Relaxed structures: ZrMoN2

In ZrMoN2, every Mo atom was replaced by Cr, Ta or W. Each began in the structure of ZrMoN2, and the atoms and the lattice relaxed within its symmetry.

ZrTaN2 (P-6m2), relaxed in PBE (VASP):
{"group": "P-6m2", "cell": {"a": 3.717, "c": 4.453}, "sites": [["N", "1a", 0, 0, 0], ["N", "1d", "1/3", "2/3", 0.5], ["Ta", "1c", "1/3", "2/3", 0], ["Zr", "1b", 0, 0, 0.5]]}

ZrTaN2 (P-6m2), held on the lattice of ZrMoN2, relaxed in PBE (VASP):
{"group": "P-6m2", "cell": {"a": 3.658, "c": 4.462}, "sites": [["N", "1a", 0, 0, 0], ["N", "1d", "1/3", "2/3", 0.5], ["Ta", "1c", "1/3", "2/3", 0], ["Zr", "1b", 0, 0, 0.5]]}
